Relaxed structures: NbRuNiAl

Films of NbRuNiAl with (110) faces were cut to different thicknesses. Each has the bulk's composition, and bare surfaces. The in-plane lattice was held at the bulk's, and all atoms relaxed.

NbRuNiAl (F-43m), relaxed in SG4 (VASP):
{"group": "F-43m", "cell": {"a": 6.053}, "sites": [["Al", "4a", 0, 0, 0], ["Nb", "4b", 0, 0, 0.5], ["Ni", "4d", 0.25, 0.25, 0.75], ["Ru", "4c", 0.25, 0.25, 0.25]]}

The (110) surface of NbRuNiAl (F-43m), 4.3 Å film, relaxed in r2SCAN (our DFT code):
8
Lattice="6.0796 0 0 0 4.2989 0 0 0 15.1401" pbc="T T F"
Nb 0.06 2.149 6.531
Al 3.04 2.149 6.482
Ru 4.455 0 6.61
Ni 1.564 0 6.655
Ru 1.415 2.149 8.53
Ni 4.604 2.149 8.485
Nb 3.1 0 8.609
Al 0 0 8.658

The (110) surface of NbRuNiAl (F-43m), 4.3 Å film, relaxed in PBEsol (our DFT code):
8
Lattice="6.0535 0 0 0 4.2805 0 0 0 15.1401" pbc="T T F"
Nb 0.049 2.14 6.542
Al 3.028 2.14 6.47
Ni 1.554 0 6.649
Ru 4.448 0 6.617
Ru 1.422 2.14 8.523
Ni 4.581 2.14 8.491
Nb 3.076 0 8.598
Al 0.002 0 8.67

The (110) surface of NbRuNiAl (F-43m), 4.3 Å film, relaxed in SG4 (VASP):
8
Lattice="6.0528 0 0 0 4.28 0 0 0 15.1401" pbc="T T F"
Nb 0.046 2.14 6.536
Al 3.027 2.14 6.479
Ni 1.556 0 6.645
Ru 4.45 0 6.611
Ru 1.423 2.14 8.529
Ni 4.583 2.14 8.495
Nb 3.072 0 8.604
Al 0.001 0 8.661

The (110) surface of NbRuNiAl (F-43m), 6.4 Å film, relaxed in r2SCAN (our DFT code):
12
Lattice="6.0796 0 0 0 4.2989 0 0 0 17.2802" pbc="T T F"
Nb 0.007 2.149 6.477
Al 3.051 2.149 6.466
Ru 4.54 0 6.597
Ni 1.51 0 6.695
Nb 3.092 0 8.64
Al 6.039 0 8.64
Ru 1.449 2.149 8.64
Ni 4.642 2.149 8.64
Ni 1.51 0 10.585
Ru 4.54 0 10.683
Nb 0.007 2.149 10.803
Al 3.051 2.149 10.814

The (110) surface of NbRuNiAl (F-43m), 6.4 Å film, relaxed in PBEsol (our DFT code):
12
Lattice="6.0535 0 0 0 4.2805 0 0 0 17.2802" pbc="T T F"
Nb 0.002 2.14 6.489
Al 3.036 2.14 6.468
Ru 4.523 0 6.604
Ni 1.508 0 6.699
Nb 3.076 0 8.64
Al 6.016 0 8.64
Ru 1.445 2.14 8.64
Ni 4.619 2.14 8.64
Ni 1.508 0 10.581
Ru 4.523 0 10.676
Nb 0.002 2.14 10.791
Al 3.036 2.14 10.813

The (110) surface of NbRuNiAl (F-43m), 6.4 Å film, relaxed in SG4 (VASP):
12
Lattice="6.0528 0 0 0 4.28 0 0 0 17.2802" pbc="T T F"
Nb 0.002 2.14 6.486
Al 3.037 2.14 6.475
Ru 4.522 0 6.6
Ni 1.507 0 6.697
Nb 3.076 0 8.64
Al 6.014 0 8.64
Ru 1.444 2.14 8.64
Ni 4.618 2.14 8.64
Ni 1.507 0 10.584
Ru 4.522 0 10.681
Nb 0.002 2.14 10.795
Al 3.037 2.14 10.805

The (110) surface of NbRuNiAl (F-43m), 8.6 Å film, relaxed in r2SCAN (our DFT code):
16
Lattice="6.0796 0 0 0 4.2989 0 0 0 19.4203" pbc="T T F"
Al 3.062 2.149 6.445
Nb 6.069 2.149 6.461
Ru 4.538 0 6.617
Ni 1.478 0 6.694
Nb 3.075 0 8.617
Ru 1.496 2.149 8.598
Al 6.064 0 8.652
Ni 4.615 2.149 8.662
Ni 1.575 0 10.758
Ru 4.535 0 10.822
Nb 0.036 2.149 10.803
Al 3.024 2.149 10.769
Ni 4.518 2.149 12.726
Ru 1.499 2.149 12.804
Al 0.022 0 12.975
Nb 3.03 0 12.959

The (110) surface of NbRuNiAl (F-43m), 8.6 Å film, relaxed in PBEsol (our DFT code):
16
Lattice="6.0535 0 0 0 4.2805 0 0 0 19.4203" pbc="T T F"
Al 3.045 2.14 6.453
Nb 6.039 2.14 6.482
Ru 4.522 0 6.627
Ni 1.472 0 6.703
Nb 3.063 0 8.62
Ru 1.491 2.14 8.601
Al 6.04 0 8.661
Ni 4.595 2.14 8.669
Ni 1.568 0 10.751
Ru 4.518 0 10.819
Nb 0.036 2.14 10.801
Al 3.014 2.14 10.759
Ni 4.499 2.14 12.717
Ru 1.495 2.14 12.793
Nb 3.012 0 12.938
Al 0.019 0 12.967

The (110) surface of NbRuNiAl (F-43m), 8.6 Å film, relaxed in SG4 (VASP):
16
Lattice="6.0528 0 0 0 4.28 0 0 0 19.4203" pbc="T T F"
Al 3.045 2.14 6.457
Nb 6.038 2.14 6.477
Ru 4.521 0 6.621
Ni 1.477 0 6.697
Nb 3.062 0 8.623
Ru 1.49 2.14 8.6
Al 6.038 0 8.659
Ni 4.592 2.14 8.666
Ni 1.566 0 10.755
Ru 4.517 0 10.82
Nb 0.035 2.14 10.797
Al 3.012 2.14 10.762
Ni 4.503 2.14 12.723
Ru 1.495 2.14 12.799
Nb 3.011 0 12.944
Al 0.019 0 12.963

The (110) surface of NbRuNiAl (F-43m), 10.7 Å film, relaxed in r2SCAN (our DFT code):
20
Lattice="6.0796 0 0 0 4.2989 0 0 0 21.5604" pbc="T T F"
Al 3.055 2.149 6.442
Nb 6.066 2.149 6.47
Ru 4.527 0 6.609
Ni 1.479 0 6.689
Nb 3.072 0 8.607
Al 6.062 0 8.634
Ru 1.488 2.149 8.62
Ni 4.599 2.149 8.659
Ni 1.556 0 10.78
Ru 4.581 0 10.78
Nb 0.027 2.149 10.78
Al 3.056 2.149 10.78
Al 6.062 0 12.926
Ru 1.488 2.149 12.94
Ni 4.599 2.149 12.901
Nb 3.072 0 12.953
Ni 1.479 0 14.871
Ru 4.527 0 14.952
Al 3.055 2.149 15.118
Nb 6.066 2.149 15.09

The (110) surface of NbRuNiAl (F-43m), 10.7 Å film, relaxed in PBEsol (our DFT code):
20
Lattice="6.0535 0 0 0 4.2805 0 0 0 21.5604" pbc="T T F"
Al 3.036 2.14 6.453
Nb 6.035 2.14 6.497
Ru 4.51 0 6.623
Ni 1.475 0 6.701
Nb 3.059 0 8.616
Al 6.04 0 8.649
Ru 1.485 2.14 8.626
Ni 4.574 2.14 8.669
Ni 1.557 0 10.78
Ru 4.559 0 10.78
Nb 0.03 2.14 10.78
Al 3.042 2.14 10.78
Nb 3.059 0 12.945
Al 6.04 0 12.911
Ru 1.485 2.14 12.934
Ni 4.574 2.14 12.891
Ni 1.475 0 14.859
Ru 4.51 0 14.937
Al 3.036 2.14 15.107
Nb 6.035 2.14 15.063

The (110) surface of NbRuNiAl (F-43m), 10.7 Å film, relaxed in SG4 (VASP):
20
Lattice="6.0528 0 0 0 4.28 0 0 0 21.5604" pbc="T T F"
Al 3.037 2.14 6.457
Nb 6.035 2.14 6.491
Ru 4.51 0 6.616
Ni 1.48 0 6.693
Nb 3.057 0 8.618
Al 6.038 0 8.645
Ru 1.483 2.14 8.623
Ni 4.574 2.14 8.665
Ni 1.553 0 10.78
Ru 4.559 0 10.78
Nb 0.028 2.14 10.78
Al 3.04 2.14 10.78
Nb 3.057 0 12.942
Al 6.038 0 12.915
Ru 1.483 2.14 12.937
Ni 4.574 2.14 12.896
Ni 1.48 0 14.867
Ru 4.51 0 14.944
Al 3.037 2.14 15.104
Nb 6.035 2.14 15.07
